Relaxed structures: Ba6Ni5O15

One point defect at a time was put into Ba6Ni5O15: Ni vacancy (site 1 of 3); Ni vacancy (site 2 of 3); Ba vacancy (8-fold site). The perfect cell has 26 atoms. Its lattice was held, and the atoms relaxed.

Ba6Ni5O15 (R32), spin-polarized, relaxed in PBEsol (Quantum ESPRESSO):
{"group": "R32", "cell": {"a": 9.829, "c": 12.724}, "sites": [["Ba", "9d", 0, 0.3359, 0], ["Ba", "9e", 0, 0.6499, 0.5], ["Ni", "3b", 0, 0, 0.5], ["Ni", "6c", 0, 0, 0.0951], ["Ni", "6c", 0, 0, 0.2894], ["O", "9d", 0, 0.8545, 0], ["O", "18f", 0.006, 0.1501, 0.1873], ["O", "18f", 0.008, 0.8569, 0.6226]]}

A neutral Ni vacancy (site 1 of 3) in Ba6Ni5O15 (R32), 26-atom cell, spin-polarized, relaxed in r2SCAN (VASP):
{"group": "R32", "cell": {"a": 9.929, "c": 12.736}, "sites": [["Ba", "9d", 0, 0.3349, 0], ["Ba", "9e", 0, 0.6557, 0.5], ["Ni", "6c", 0, 0, 0.0939], ["Ni", "6c", 0, 0, 0.2861], ["O", "9d", 0, 0.8553, 0], ["O", "18f", 0.0001, 0.8444, 0.3604], ["O", "18f", 0.0031, 0.1491, 0.1834]]}

A neutral Ni vacancy (site 1 of 3) in Ba6Ni5O15 (R32), 26-atom cell, spin-polarized, relaxed in PBEsol (Quantum ESPRESSO):
{"group": "R32", "cell": {"a": 9.829, "c": 12.724}, "sites": [["Ba", "9d", 0, 0.3355, 0], ["Ba", "9e", 0, 0.6558, 0.5], ["Ni", "6c", 0, 0, 0.0939], ["Ni", "6c", 0, 0, 0.2874], ["O", "9d", 0, 0.8546, 0], ["O", "18f", 0.0021, 0.8439, 0.6414], ["O", "18f", 0.0035, 0.1502, 0.1829]]}

A neutral Ni vacancy (site 2 of 3) in Ba6Ni5O15 (R32), 26-atom cell, spin-polarized, relaxed in r2SCAN (VASP):
{"group": "R3", "cell": {"a": 9.929, "c": 12.736}, "sites": [["Ba", "9b", 0.0001, 0.6652, 0.8084], ["Ba", "9b", 0.011, 0.3334, 0.6417], ["Ni", "3a", 0, 0, 0.0947], ["Ni", "3a", 0, 0, 0.5222], ["Ni", "3a", 0, 0, 0.7145], ["Ni", "3a", 0, 0, 0.9023], ["O", "9b", 0, 0.1447, 0.8085], ["O", "9b", 0.0001, 0.1558, 0.1688], ["O", "9b", 0.0032, 0.854, 0.9919], ["O", "9b", 0.149, 0.1459, 0.625], ["O", "9b", 0.1556, 0.0001, 0.4479]]}

A neutral Ni vacancy (site 2 of 3) in Ba6Ni5O15 (R32), 26-atom cell, spin-polarized, relaxed in PBEsol (Quantum ESPRESSO):
{"group": "R3", "cell": {"a": 9.829, "c": 12.724}, "sites": [["Ba", "9b", 0.0021, 0.6687, 0.1417], ["Ba", "9b", 0.0109, 0.3334, 0.6417], ["Ni", "3a", 0, 0, 0.0958], ["Ni", "3a", 0, 0, 0.5211], ["Ni", "3a", 0, 0, 0.7146], ["Ni", "3a", 0, 0, 0.9023], ["O", "9b", 0, 0.1454, 0.8084], ["O", "9b", 0.002, 0.1582, 0.4499], ["O", "9b", 0.0035, 0.8533, 0.9913], ["O", "9b", 0.1502, 0.1467, 0.6255], ["O", "9b", 0.1581, 0.0019, 0.167]]}

A neutral Ba vacancy (8-fold site) in Ba6Ni5O15 (R32), 26-atom cell, spin-polarized, relaxed in r2SCAN (VASP):
25
Lattice="4.9647 2.8664 4.2454 -4.9647 2.8664 4.2454 0 -5.7327 4.2454" pbc="T T T"
Ni -0.003 -0.011 1.239
O 1.423 0.009 2.443
O -0.691 1.29 2.431
O -0.789 -1.176 2.47
Ni 0.017 0.04 3.735
Ba -1.555 -2.848 4.218
Ba -1.778 2.866 4.245
O 3.526 2.866 4.245
O 0.698 -4.514 4.262
O 0.761 1.28 4.868
O 0.703 -1.141 4.983
O -1.378 0.064 4.977
Ba 1.753 -3.04 6.361
Ni -0.157 0 6.368
Ba 1.753 3.04 6.375
O -1.378 -0.064 7.759
O 0.703 1.141 7.753
O 0.761 -1.28 7.868
Ba -1.555 2.848 8.518
O 0.698 4.514 8.475
Ni 0.017 -0.04 9.001
O -0.691 -1.29 10.305
O 1.423 -0.009 10.293
O -0.789 1.176 10.266
Ni -0.003 0.011 11.497

A neutral Ba vacancy (8-fold site) in Ba6Ni5O15 (R32), 26-atom cell, spin-polarized, relaxed in PBEsol (Quantum ESPRESSO):
25
Lattice="4.9146 2.8375 4.2414 -4.9146 2.8375 4.2414 0 -5.6749 4.2414" pbc="T T T"
Ni -0.002 -0.014 1.236
O 1.412 0.001 2.439
O -0.692 1.279 2.422
O -0.785 -1.174 2.463
Ni 0.014 0.04 3.729
Ba -1.544 -2.816 4.218
Ba -1.747 2.837 4.241
O 3.485 2.837 4.241
O 0.696 -4.463 4.261
O 0.76 1.288 4.835
O 0.706 -1.124 4.979
O -1.361 0.059 4.97
Ba 1.727 -3.007 6.367
Ni -0.16 0 6.362
Ba 1.727 3.007 6.357
O 0.706 1.124 7.745
O -1.361 -0.059 7.754
O 0.76 -1.288 7.889
Ba -1.544 2.816 8.506
O 0.696 4.463 8.463
Ni 0.014 -0.04 8.995
O -0.692 -1.279 10.302
O 1.412 -0.001 10.286
O -0.785 1.174 10.262
Ni -0.002 0.014 11.488
